Relaxed structures: Pb2ZrTiO4S2

In Pb2ZrTiO4S2, every Pb atom was replaced by Ca, Cd or Sn. Each began in the structure of Pb2ZrTiO4S2, and the atoms and the lattice relaxed within its symmetry.

Pb2ZrTiO4S2 (I4mm), relaxed in LDA (VASP):
{"group": "I4mm", "cell": {"a": 5.471, "c": 11.255}, "sites": [["O", "8c", 0.2424, 0.2424, 0.739], ["Pb", "4b", 0, 0.5, 0.092], ["S", "2a", 0, 0, 0.4989], ["S", "2a", 0, 0, 0.9842], ["Ti", "2a", 0, 0, 0.7811], ["Zr", "2a", 0, 0, 0.286]]}

Ca2ZrTiO4S2 (I4mm), held on the lattice of Pb2ZrTiO4S2, relaxed in LDA (VASP):
{"group": "I4mm", "cell": {"a": 5.471, "c": 11.256}, "sites": [["Ca", "4b", 0, 0.5, 0.1089], ["O", "8c", 0.2439, 0.2439, 0.7322], ["S", "2a", 0, 0, 0.5004], ["S", "2a", 0, 0, 0.9814], ["Ti", "2a", 0, 0, 0.7763], ["Zr", "2a", 0, 0, 0.2855]]}
